Relaxed structures from a DFT study of O on F's site in AlF3 (R-3c)

They can include metastable forms and reference structures, such as a clean host or a free molecule. Learned potentials proposed many of the starting structures, and made any amorphous part.

A periodic cell (Al16F47O, charge +1, net moment 2 μB), relaxed in DD-RSH-CAM:
64
Lattice="-4.884 -8.4593 0 -9.768 0 0 -4.884 -2.8198 -8.323" pbc="T T T"
F -11.12 -8.095 -7.354
F -11.778 -5.759 -7.366
F -14.412 -9.873 -7.28
F -16.003 -7.979 -7.274
F -8.683 -7.555 -7.284
F -13.544 -7.498 -7.252
F -7.078 -5.642 -7.282
F -13.534 -3.835 -7.324
F -8.687 -3.746 -7.281
F -11.148 -3.309 -7.254
F -6.217 -3.303 -7.275
F -9.416 -9.943 -7.187
Al -12.178 -4.446 -6.404
Al -9.782 -8.464 -6.251
Al -14.652 -8.453 -6.244
Al -7.33 -4.231 -6.245
F -13.29 -5.187 -5.267
F -15.794 -9.424 -5.202
F -10.851 -9.389 -5.197
F -13.324 -8.951 -5.198
F -14.948 -7.07 -5.161
F -10.064 -7.03 -5.246
F -8.44 -5.151 -5.207
F -10.91 -4.677 -5.202
F -5.968 -4.712 -5.207
O -12.499 -2.82 -5.204
F -7.582 -2.821 -5.203
F -8.407 -8.913 -5.138
Al -9.768 -5.65 -4.162
Al -4.898 -5.638 -4.154
Al -7.33 -1.412 -4.16
Al -7.295 -9.656 -4.002
F -8.659 -6.606 -3.155
F -4.533 -4.161 -3.216
F -11.147 -2.336 -3.154
F -11.961 -8.462 -3.122
F -13.566 -6.548 -3.122
F -11.118 -6.124 -3.132
F -6.236 -6.01 -3.053
F -9.526 -4.231 -3.124
F -6.217 -2.34 -3.131
F -8.687 -1.898 -3.125
F -3.767 -1.809 -3.083
F -6.895 -8.346 -3.037
Al -12.211 -7.052 -2.083
Al -9.764 -2.818 -2.073
Al -4.892 -2.83 -2.076
Al -7.325 -6.984 -2.034
F -8.408 -8.008 -1.06
F -5.98 -3.862 -1.13
F -10.066 -1.375 -1.077
F -13.311 -7.975 -1.035
F -10.861 -7.545 -1.038
F -5.981 -7.42 -0.951
F -12.462 -5.641 -1.042
F -7.745 -5.64 -1.042
F -10.861 -3.737 -1.044
F -8.409 -3.273 -1.02
F -3.543 -3.307 -1.047
F -5.181 -1.447 -1.007
Al -4.892 -8.453 -0.006
Al -7.325 -4.299 -0.048
Al -2.443 -4.231 0
Al -4.88 -0.006 -0.009

A periodic cell (Al16F47O, net moment 1 μB), relaxed in DD-RSH-CAM:
64
Lattice="-4.884 -8.4593 0 -9.768 0 0 -4.884 -2.8198 -8.323" pbc="T T T"
Al -14.649 -11.277 -8.319
Al -17.09 -7.049 -8.321
F -14.379 -9.869 -7.277
F -9.473 -9.886 -7.267
F -16.008 -7.991 -7.278
F -11.121 -8.012 -7.29
F -13.565 -7.517 -7.283
F -8.683 -7.52 -7.288
F -11.904 -5.665 -7.297
F -7.05 -5.64 -7.279
F -13.565 -3.807 -7.33
F -8.684 -3.761 -7.275
F -11.133 -3.284 -7.286
F -6.238 -3.291 -7.285
Al -12.209 -4.271 -6.274
Al -14.648 -8.456 -6.237
Al -9.761 -8.461 -6.242
Al -7.321 -4.229 -6.24
F -15.733 -9.39 -5.191
F -10.841 -9.402 -5.198
F -13.287 -8.924 -5.201
F -8.394 -8.89 -5.195
F -14.926 -7.047 -5.197
F -10.042 -7.048 -5.206
F -13.278 -5.206 -5.206
F -8.402 -5.172 -5.198
F -10.849 -4.706 -5.208
F -5.958 -4.694 -5.202
O -12.563 -2.819 -5.2
F -7.592 -2.818 -5.201
Al -12.204 -9.868 -4.161
Al -14.645 -5.636 -4.159
Al -9.764 -5.642 -4.164
Al -7.325 -9.826 -4.126
F -11.934 -8.459 -3.12
F -7.019 -8.434 -3.102
F -13.567 -6.578 -3.114
F -8.681 -6.581 -3.119
F -11.124 -6.107 -3.124
F -6.237 -6.087 -3.112
F -9.495 -4.23 -3.122
F -4.588 -4.214 -3.132
F -11.133 -2.356 -3.115
F -6.238 -2.348 -3.117
F -8.684 -1.879 -3.127
F -3.798 -1.833 -3.071
Al -12.206 -7.049 -2.08
Al -7.321 -7.037 -2.072
Al -9.764 -2.82 -2.081
Al -4.881 -2.815 -2.073
F -10.052 -1.402 -1.059
F -13.29 -7.99 -1.042
F -8.405 -7.991 -1.036
F -10.845 -7.515 -1.042
F -5.963 -7.5 -1.028
F -12.476 -5.638 -1.04
F -7.613 -5.638 -1.04
F -10.845 -3.761 -1.035
F -5.963 -3.777 -1.049
F -8.405 -3.284 -1.04
F -3.522 -3.287 -1.036
F -5.167 -1.415 -1.021
Al -7.321 -4.241 -0.006
Al -9.764 -0.004 -0.004

A periodic cell (Al16F47O, charge -1), relaxed in DD-RSH-CAM:
64
Lattice="-4.884 -8.4593 0 -9.768 0 0 -4.884 -2.8198 -8.323" pbc="T T T"
Al -12.204 -7.029 -8.305
Al -14.639 -2.831 -8.317
Al -9.776 -2.829 -8.317
F -13.597 -3.835 -7.358
F -14.378 -9.88 -7.272
F -9.493 -9.864 -7.296
F -16.015 -8.002 -7.285
F -11.12 -7.99 -7.271
F -13.575 -7.538 -7.294
F -8.692 -7.503 -7.3
F -11.951 -5.634 -7.274
F -7.038 -5.642 -7.282
F -8.674 -3.772 -7.281
F -11.122 -3.317 -7.34
F -6.253 -3.278 -7.286
Al -14.659 -8.468 -6.229
Al -9.748 -8.464 -6.233
Al -7.316 -4.231 -6.241
Al -12.25 -4.138 -6.174
F -15.695 -9.367 -5.167
F -10.84 -9.415 -5.201
F -13.266 -8.915 -5.207
F -8.4 -8.812 -5.188
F -10.059 -7.051 -5.2
F -14.942 -7.049 -5.208
F -13.284 -5.287 -5.215
F -8.382 -5.186 -5.198
F -10.812 -4.733 -5.235
F -5.957 -4.686 -5.204
O -12.575 -2.819 -5.205
F -7.605 -2.821 -5.204
Al -14.632 -5.638 -4.173
Al -9.774 -5.635 -4.176
Al -12.25 -1.505 -4.232
Al -7.316 -1.412 -4.164
F -11.922 -8.462 -3.122
F -7.067 -8.472 -3.129
F -13.575 -6.6 -3.106
F -8.691 -6.566 -3.113
F -11.131 -6.102 -3.12
F -6.236 -6.114 -3.136
F -9.493 -4.225 -3.13
F -4.609 -4.241 -3.107
F -6.253 -2.367 -3.12
F -11.122 -2.33 -3.068
F -8.674 -1.873 -3.125
F -3.829 -1.811 -3.049
Al -7.319 -7.074 -2.101
Al -12.204 -7.05 -2.083
Al -9.776 -2.814 -2.089
Al -4.871 -2.813 -2.088
F -10.839 -7.504 -1.054
F -8.41 -3.297 -1.055
F -13.283 -7.992 -1.046
F -8.41 -7.983 -1.026
F -5.958 -7.53 -1.048
F -12.484 -5.641 -1.042
F -7.564 -5.64 -1.043
F -10.838 -3.777 -1.027
F -5.958 -3.751 -1.033
F -3.516 -3.29 -1.035
F -10.046 -1.408 -1.05
F -5.161 -1.413 -1.036
Al -12.205 -4.233 0
